AgLa2Y (P4/mmm)

This crystal was derived from MgLa2Y (Cmmm) by replacing Mg by Ag.

We optimised the atoms and lattice with plane-wave PBEsol in our DFT code, keeping the symmetry. For comparison we relaxed it with the hybrid HSE06 (our DFT code), the machine-learned potential PET-OMAD-S and OFR2 (VASP).

Computing times, on virtual CPUs of a shared AMD EPYC server
Method | k-points | One run
PBEsol (our DFT code) | 7×7×10 | 26 s on 1 CPU
OFR2 (VASP) | 7×7×10 | not given
r2SCAN (VASP) | 7×7×10 | not given
HSEsol (our DFT code) | 6×6×8 | 57 s on 4 CPUs
HSE06 (our DFT code) | 6×6×8 | 63 s on 4 CPUs
PET-OMAD-S | n/a | under 1 s on 1 CPU
One run is the wall time to compute the 4-atom cell from scratch, at fixed geometry with those k-points, plus any analysis of its bands, orbitals and charges, which differs between methods.

A machine-learned potential finds that this structure, once disturbed, distorts and gains at least 20 meV per atom. HSE06 tends to make a metal's bands too wide and its moments too large, so a GGA is often nearer to measurement. OFR2 is an orbital-free form of r2SCAN, made for metals, which takes the density's Laplacian in place of the kinetic energy density. The density of states is a broadened average over interpolated bands, and can be 20% or more from the value at the Fermi level itself.

The crystal is tetragonal (P4/mmm). Its primitive cell in extended XYZ format, in Å:
4
Lattice="3.9711 -3.9711 0 3.9711 3.9711 0 0 0 3.6491" pbc="T T T"
Ag 0 0 1.825
Y 3.971 0 1.825
La 1.986 1.986 0
La 1.986 -1.986 0

Property | PBEsol | HSE06 | PET-OMAD-S | OFR2
Formation energy (eV/atom) | −0.018 | −0.007 | −0.028 | 0.001
Volume per atom (Å³) | 28.77 | 31.73 | 29.13 | 29.58
Bulk modulus (GPa) | 41 | 34 | n/a | n/a
Density of states at E_F (states/eV per atom) | 1.12 | 1.01 | n/a | 1.17
Shear modulus (GPa) | 17 | 14 | n/a | n/a
Debye temperature from elasticity (K) | 173 | 160 | n/a | n/a
Highest phonon at Γ (cm⁻¹) | 139 | 141 | 115 | n/a

It has no band gap in PBEsol, and the states at the Fermi level are mainly La d and Y d. It has none in HSEsol or HSE06 either.

At 0 K, PBEsol finds no imaginary vibration at the zone centre, though r2SCAN in the program VASP finds a vibration that is very soft or unstable.